Relaxed structures: LaOI

Sheets with different numbers of (001) layers were taken from layered LaOI, stacked as in the bulk. Each sheet stands free in vacuum, and its atoms and in-plane lattice relaxed.

LaOI (P4/nmm), relaxed in vdW-DF-cx (SIESTA):
{"group": "P4/nmm", "origin": 2, "cell": {"a": 4.149, "c": 8.925}, "sites": [["I", "2c", 0.25, 0.25, 0.3399], ["La", "2c", 0.25, 0.25, 0.8665], ["O", "2a", 0.25, 0.75, 0]]}

A sheet of LaOI (P4/nmm), 1 layer, relaxed in PBE+D3(BJ) (Quantum ESPRESSO):
6
Lattice="4.1309 0 0 0 4.1309 0 0 0 19.0747" pbc="T T F"
I 2.065 0 6.434
La 0 2.065 8.337
O 0 0 9.537
O 2.065 2.065 9.537
La 2.065 0 10.738
I 0 2.065 12.641

A sheet of LaOI (P4/nmm), 1 layer, relaxed in vdW-DF-cx (SIESTA):
6
Lattice="4.1283 0 0 0 4.1283 0 0 0 19.0747" pbc="T T F"
I 2.064 0 6.455
La 0 2.064 8.338
O 0 0 9.537
O 2.064 2.064 9.537
La 2.064 0 10.737
I 0 2.064 12.62

A sheet of LaOI (P4/nmm), 2 layers, relaxed in PBE+D3(BJ) (Quantum ESPRESSO):
12
Lattice="4.1357 0 0 0 4.1357 0 0 0 28.2721" pbc="T T F"
I 2.068 0 6.506
La 0 2.068 8.407
O 0 0 9.604
O 2.068 2.068 9.604
La 2.068 0 10.802
I 0 2.068 12.671
I 2.068 0 15.601
La 0 2.068 17.47
O 0 0 18.668
O 2.068 2.068 18.668
La 2.068 0 19.865
I 0 2.068 21.766

A sheet of LaOI (P4/nmm), 2 layers, relaxed in vdW-DF-cx (SIESTA):
12
Lattice="4.1382 0 0 0 4.1382 0 0 0 28.2721" pbc="T T F"
I 2.069 0 6.581
La 0 2.069 8.459
O 0 0 9.655
O 2.069 2.069 9.655
La 2.069 0 10.851
I 0 2.069 12.7
I 2.069 0 15.573
La 0 2.069 17.422
O 0 0 18.618
O 2.069 2.069 18.618
La 2.069 0 19.813
I 0 2.069 21.691
